LaPdGa (Imm2)

The starting structure is a calculated one from the Alexandria database (agm003611253).

How was it computed?
Our DFT code relaxed the cell in r2SCAN, with our DFT code's soft PAW datasets, plane waves to 500 eV, Gaussian smearing of 0.1 eV. A copy was also relaxed with PBEsol (our DFT code).

Computing times, on virtual CPUs of a shared AMD EPYC server
Method | k-points | One run
r2SCAN (our DFT code) | 10×10×10 | 2.9 min on 1 CPU
PBEsol (our DFT code) | 10×10×10 | 90 s on 1 CPU
r2SCAN+SOC (our DFT code) | 10×10×10 | 2 min on 4 CPUs
r2SCAN-L (VASP) | 10×10×10 | not given
HSE06 (our DFT code) | 8×8×8 | 2.2 min on 8 CPUs
HISS (our DFT code) | 8×8×8 | 2.5 min on 8 CPUs
One run is the wall time to compute the 6-atom cell from scratch, at fixed geometry with those k-points, plus any analysis of its bands, orbitals and charges, which differs between methods.

The plasma energy is the unscreened one, from the bands' slopes on the Fermi surface, which was sampled on a fine grid of its own, and not on the k-mesh. It is not the plasmon's energy, which is shifted by transitions between bands. Among metals that have been measured, Drude fits to optical data mostly come within 10% of such values for simple and noble metals. They are up to about 40% lower for transition metals and their compounds, and lower still for strongly correlated ones. The mean over directions is a root mean square. The resistivity is only the part that phonons cause in a perfect, ordered crystal, by the Boltzmann equation with harmonic phonons and no thermal expansion. In tests, half of 74 compounds measured 1.1 to 2 times r2SCAN's value, or 1.2 to 2.1 times PBEsol's, in part from their defects. A quarter measured more, carbides often several times as much, and a few about a third less than was computed. The mean over directions is the inverse of the mean conductivity, and is near a polycrystal's value.

Where are the atoms?
{"space_group": "Imm2 (No. 44)", "abc_angstrom": [4.522, 7.475, 7.803], "angles": [90, 90, 90], "sites": [["Ga", "4d", 0, 0.3166, 0.2849], ["Pd", "4d", 0, 0.2084, 0.6144], ["La", "2a", 0, 0, 0.0006], ["La", "2b", 0.5, 0, 0.4077]]}

What does the calculation predict?
Property | Method and value
Formation energy (eV/atom) | r2SCAN gives −0.892, PBEsol gives −0.836
Volume per atom (Å³) | r2SCAN gives 21.98, PBEsol gives 21.15
Resistivity from phonons at 300 K (mean over directions), in μΩ cm | r2SCAN gives 49.5, PBEsol gives 46.1
Drude plasma energy (mean over directions), in eV | r2SCAN gives 3.70, PBEsol gives 3.68

It has no band gap in r2SCAN. It has none in HSE06 or HISS either.

What is known of its stability?
At 0 K, r2SCAN finds no imaginary vibration in a supercell of 384 atoms.